Ho6Sm2Ni5B12 (C2/m)

The starting structure is that of Ho8Rh5C12 (C2/m), with the Ho on one of its sites replaced by Sm, Rh replaced by Ni, and C replaced by B.

VASP relaxed the atoms and the lattice in PBE, with PBE PAW potentials (B, Ni_pv, Sm_3, Ho_3), a 520 eV cutoff, Gaussian smearing of 0.1 eV and 7×4×7 k-points along the computed cell's own vectors. The spins are collinear and spin–orbit coupling is left out, so no moment has an orbital part. An atom's moment is the part within a sphere round it, so the atoms' moments needn't add up to the cell's.

Computing times, on virtual CPUs of a shared server
Method | k-points | Work | Runs | Total CPU time
PBE (VASP) | 7×4×7 | 1 cell of 25 atoms, relaxed | 5 | 24 h
A total includes any relaxation, mostly from another method's geometry, and further runs for band edges, spin states, other properties or references, whose cells and meshes can differ.

A machine-learned potential finds that the relaxed structure, once disturbed, distorts and gains about 37 meV per atom or more. The atoms moved far, or the cell changed much in shape, as it relaxed. So its bonds may not be those of the starting structure. The 4f electrons of Sm are frozen in the core, as in Sm³⁺, so no computed moment includes theirs. By Hund's rules the free ion has 0.71 μB, from spin and orbit together, and a crystal's field can lower that. The 4f electrons of Ho are frozen in the core, as in Ho³⁺, so no computed moment includes theirs. By Hund's rules the free ion has 10 μB, from spin and orbit together, and a crystal's field can lower that. The PBE formation energy is against the pure elements, each relaxed by the same method, and has no fitted corrections. In a test on known compounds, such values lay typically 0.05 eV per atom from measured enthalpies, and over 0.18 in one case of ten. It doesn't show whether the crystal is stable against other compounds.

The crystal is monoclinic (C2/m). Its 25-atom cell in JSON:
{"lattice_angstrom": [[0.0, 3.6317, 0.0], [-1.2429, 0.0, 7.1332], [13.5147, -1.8159, -1.3668]], "species": ["B", "B", "B", "B", "B", "B", "B", "B", "B", "B", "B", "B", "Ni", "Ni", "Ni", "Ni", "Ni", "Sm", "Sm", "Ho", "Ho", "Ho", "Ho", "Ho", "Ho"], "fractional": [[0.9989, 0.2909, 0.9978], [0.0011, 0.7091, 0.0022], [0.9677, 0.467, 0.9353], [0.0323, 0.533, 0.0647], [0.8377, 0.585, 0.6755], [0.1623, 0.415, 0.3245], [0.7713, 0.5209, 0.5426], [0.2287, 0.4791, 0.4574], [0.8378, 0.0935, 0.6756], [0.1622, 0.9065, 0.3244], [0.7711, 0.0222, 0.5422], [0.2289, 0.9778, 0.4578], [0.0, 0.0, 0.0], [0.8869, 0.3836, 0.7738], [0.1131, 0.6164, 0.2262], [0.8817, 0.8889, 0.7634], [0.1183, 0.1111, 0.2366], [0.5734, 0.3129, 0.1469], [0.4266, 0.6871, 0.8531], [0.6957, 0.1955, 0.3914], [0.3043, 0.8045, 0.6086], [0.6955, 0.6945, 0.391], [0.3045, 0.3055, 0.609], [0.5736, 0.8283, 0.1473], [0.4264, 0.1717, 0.8527]]}

Spin moments in μB, without the 4f electrons of Sm and Ho, in the same order of atoms:
PBE: 0.00 0.00 0.00 0.00 0.00 0.00 0.00 0.00 0.00 0.00 0.00 0.00 0.00 0.00 0.00 0.00 0.00 0.00 0.00 0.00 0.00 0.00 0.00 0.00 0.00

Net spin moment of the 25-atom cell, without the 4f electrons of Sm and Ho: PBE gives 0.00 μB
Formation energy: PBE gives −0.349 eV/atom
Volume: PBE gives 13.76 Å³ per atom

In PBE the state given has no atom with a moment of 0.1 μB or more, and no gap or one of under 0.1 eV. Its spins started with sizes of 1.5 μB on Ni. The crystal was first relaxed from a start with parallel spins, and two other patterns of signs were then tried at that geometry. Both ended with much the same moments as the first. An order that wasn't tried may lie lower. The relaxation kept the symmetry of the atoms and their starting spins. Any distortions of under 0.02 Å were then averaged out.